Relaxed structures: MgCd2S3

Films of MgCd2S3 with (100) faces were cut to different thicknesses. Each has the bulk's composition, and bare surfaces. Indices refer to the conventional cell of the ordered crystal (Pmn21). On the cubic axes of the simpler crystal in which Mg and Cd aren't told apart, (100) is of the type {110}. The in-plane lattice was held at the bulk's, and all atoms relaxed.

MgCd2S3 (Pmn21), relaxed in r2SCAN (VASP):
{"group": "Pmn2_1", "cell": {"a": 4.105, "b": 12.327, "c": 5.797}, "sites": [["Cd", "2a", 0, 0.2425, 0.9988], ["Cd", "2a", 0, 0.586, 0.9986], ["Mg", "2a", 0, 0.9207, 0.0013], ["S", "2a", 0, 0.0759, 0.7361], ["S", "2a", 0, 0.4144, 0.7566], ["S", "2a", 0, 0.7586, 0.7586]]}

The (100) surface of MgCd2S3 (Pmn21), 4.1 Å film, relaxed in r2SCAN (VASP):
12
Lattice="12.3265 0 0 0 5.7974 0 0 0 15.0429" pbc="T T F"
S 3.045 1.712 6.302
S 7.194 1.692 6.269
S 11.343 1.601 6.448
Mg 1.028 2.637 7.148
Cd 5.131 2.719 7.169
Cd 9.256 2.684 7.209
Cd 3.07 5.582 7.834
Mg 11.298 5.536 7.895
Cd 7.196 5.618 7.874
S 0.983 4.5 8.595
S 9.282 4.61 8.741
S 5.133 4.59 8.774

The (100) surface of MgCd2S3 (Pmn21), 4.1 Å film, relaxed in PBEsol (GPAW):
12
Lattice="12.2063 0 0 0 5.7577 0 0 0 15.0429" pbc="T T F"
S 3.036 1.685 6.29
S 7.125 1.669 6.278
S 11.219 1.617 6.422
Mg 1.032 2.618 7.18
Cd 5.087 2.697 7.175
Cd 9.157 2.669 7.221
Cd 3.05 5.548 7.822
Mg 11.174 5.496 7.863
Cd 7.119 5.576 7.868
S 0.988 4.496 8.621
S 5.081 4.548 8.765
S 9.17 4.564 8.753

The (100) surface of MgCd2S3 (Pmn21), 6.1 Å film, relaxed in r2SCAN (VASP):
18
Lattice="12.3265 0 0 0 5.7974 0 0 0 17.0859" pbc="T T F"
S 2.997 1.527 6.347
S 7.199 1.486 6.317
S 11.389 1.434 6.469
Mg 1.011 2.727 6.821
Cd 5.113 2.693 6.819
Cd 9.294 2.663 6.849
Mg 11.348 0.131 8.543
Cd 3.01 0.223 8.543
Cd 7.206 0.218 8.543
S 0.978 4.421 8.543
S 5.112 4.536 8.543
S 9.311 4.544 8.543
Cd 9.294 2.663 10.236
Mg 1.011 2.727 10.265
Cd 5.113 2.693 10.267
S 11.389 1.434 10.617
S 2.997 1.527 10.739
S 7.199 1.486 10.769

The (100) surface of MgCd2S3 (Pmn21), 6.1 Å film, relaxed in PBEsol (GPAW):
18
Lattice="12.2063 0 0 0 5.7577 0 0 0 17.0859" pbc="T T F"
S 7.125 1.465 6.334
S 11.262 1.427 6.45
S 2.992 1.493 6.35
Mg 1.012 2.714 6.83
Cd 9.192 2.637 6.884
Cd 5.069 2.668 6.861
Cd 2.989 0.241 8.543
Cd 7.128 0.221 8.543
Mg 11.227 0.153 8.543
S 0.985 4.42 8.543
S 5.059 4.511 8.543
S 9.198 4.508 8.543
Cd 9.192 2.637 10.202
Cd 5.069 2.668 10.224
Mg 1.012 2.714 10.256
S 11.262 1.427 10.636
S 2.992 1.493 10.735
S 7.125 1.465 10.752

The (100) surface of MgCd2S3 (Pmn21), 8.2 Å film, relaxed in r2SCAN (VASP):
24
Lattice="12.3265 0 0 0 5.7974 0 0 0 19.1288" pbc="T T F"
S 7.207 1.514 6.246
S 3.004 1.54 6.305
S 11.389 1.424 6.452
Cd 5.121 2.641 6.93
Mg 1.015 2.668 6.937
Cd 9.297 2.618 6.958
Cd 7.213 0.124 8.343
Cd 3.021 0.114 8.373
Mg 11.34 0.077 8.449
S 0.966 4.384 8.618
S 5.124 4.485 8.619
S 9.318 4.5 8.608
S 11.361 1.486 10.511
S 3.008 1.601 10.521
S 7.203 1.586 10.51
Mg 0.987 2.976 10.68
Cd 5.114 3.022 10.786
Cd 9.306 3.012 10.755
Cd 3.03 5.517 12.171
Cd 7.205 5.54 12.199
Mg 11.311 5.566 12.192
S 0.937 4.322 12.677
S 9.322 4.439 12.824
S 5.12 4.413 12.882

The (100) surface of MgCd2S3 (Pmn21), 8.2 Å film, relaxed in PBEsol (GPAW):
24
Lattice="12.2063 0 0 0 5.7577 0 0 0 19.1288" pbc="T T F"
S 3.002 1.505 6.317
S 7.137 1.494 6.278
S 11.262 1.425 6.428
Mg 1.018 2.646 6.97
Cd 5.079 2.614 6.976
Cd 9.199 2.595 6.998
Cd 3.006 0.12 8.383
Cd 7.136 0.128 8.361
Mg 11.217 0.091 8.436
S 0.973 4.379 8.636
S 5.077 4.452 8.628
S 9.205 4.461 8.622
S 11.233 1.501 10.493
S 3.002 1.582 10.507
S 7.13 1.573 10.5
Mg 0.989 2.969 10.693
Cd 9.2 2.999 10.746
Cd 5.071 3.007 10.767
Cd 3.008 5.474 12.131
Cd 7.128 5.493 12.153
Mg 11.188 5.525 12.159
S 0.944 4.303 12.7
S 9.204 4.384 12.812
S 5.07 4.373 12.851
